Relaxed structures: CaGaSn

One point defect at a time was put into CaGaSn: Ca vacancy (next to 6 Sn); Ga vacancy. The perfect cell has 36 atoms. Its lattice was held, and the atoms relaxed.

A neutral Ca vacancy (next to 6 Sn) in CaGaSn (P63/mmc), 36-atom cell, relaxed in r2SCAN (VASP):
{"group": "P-31m", "cell": {"a": 7.74, "c": 17.788}, "sites": [["Ca", "1b", 0, 0, 0.5], ["Ca", "2c", "1/3", "2/3", 0], ["Ca", "2d", "1/3", "2/3", 0.5], ["Ca", "2e", 0, 0, 0.2475], ["Ca", "4h", "1/3", "2/3", 0.2492], ["Ga", "6k", 0, 0.3326, 0.6666], ["Ga", "6k", 0, 0.3375, 0.8371], ["Sn", "6k", 0, 0.3274, 0.1132], ["Sn", "6k", 0, 0.3336, 0.3851]]}

A neutral Ca vacancy (next to 6 Sn) in CaGaSn (P63/mmc), 36-atom cell, relaxed in PBEsol (GPAW):
{"group": "P-31m", "cell": {"a": 7.728, "c": 17.298}, "sites": [["Ca", "1b", 0, 0, 0.5], ["Ca", "2c", "1/3", "2/3", 0], ["Ca", "2d", "1/3", "2/3", 0.5], ["Ca", "2e", 0, 0, 0.246], ["Ca", "4h", "1/3", "2/3", 0.2481], ["Ga", "6k", 0, 0.3327, 0.6677], ["Ga", "6k", 0, 0.3393, 0.8391], ["Sn", "6k", 0, 0.3246, 0.1096], ["Sn", "6k", 0, 0.3335, 0.3855]]}

A neutral Ga vacancy in CaGaSn (P63/mmc), 36-atom cell, relaxed in r2SCAN (VASP):
{"group": "P31m", "cell": {"a": 7.74, "c": 17.788}, "sites": [["Ca", "3c", 0, 0.6646, 0.9938], ["Ca", "3c", 0, 0.6667, 0.2488], ["Ca", "3c", 0, 0.6713, 0.5009], ["Ca", "3c", 0, 0.6896, 0.7577], ["Ga", "1a", 0, 0, 0.6449], ["Ga", "2b", "1/3", "2/3", 0.6743], ["Ga", "2b", "1/3", "2/3", 0.8443], ["Ga", "3c", 0, 0.3333, 0.1643], ["Ga", "3c", 0, 0.3339, 0.3332], ["Sn", "1a", 0, 0, 0.113], ["Sn", "1a", 0, 0, 0.3835], ["Sn", "2b", "1/3", "2/3", 0.1136], ["Sn", "2b", "1/3", "2/3", 0.3855], ["Sn", "3c", 0, 0.323, 0.8805], ["Sn", "3c", 0, 0.3415, 0.617]]}

A neutral Ga vacancy in CaGaSn (P63/mmc), 36-atom cell, relaxed in PBEsol (GPAW):
{"group": "P31m", "cell": {"a": 7.728, "c": 17.298}, "sites": [["Ca", "3c", 0, 0.6617, 0.9943], ["Ca", "3c", 0, 0.6667, 0.2486], ["Ca", "3c", 0, 0.6717, 0.5008], ["Ca", "3c", 0, 0.6888, 0.7571], ["Ga", "1a", 0, 0, 0.6449], ["Ga", "2b", "1/3", "2/3", 0.6754], ["Ga", "2b", "1/3", "2/3", 0.8453], ["Ga", "3c", 0, 0.3328, 0.164], ["Ga", "3c", 0, 0.3339, 0.3334], ["Sn", "1a", 0, 0, 0.1106], ["Sn", "1a", 0, 0, 0.3846], ["Sn", "2b", "1/3", "2/3", 0.1126], ["Sn", "2b", "1/3", "2/3", 0.3867], ["Sn", "3c", 0, 0.3192, 0.8811], ["Sn", "3c", 0, 0.3424, 0.6158]]}
